Relaxed structures: YBiTeSe

In YBiTeSe, every Bi atom was replaced by As, In or Sb. Each began in the structure of YBiTeSe, and the atoms and the lattice relaxed within its symmetry.

YSbTeSe (R3m), held on the lattice of YBiTeSe, relaxed in PBEsol (GPAW):
{"group": "R3m", "cell": {"a": 4.568, "c": 19.439}, "sites": [["Sb", "3a", 0, 0, 0.0273], ["Se", "3a", 0, 0, 0.7429], ["Te", "3a", 0, 0, 0.2405], ["Y", "3a", 0, 0, 0.4893]]}
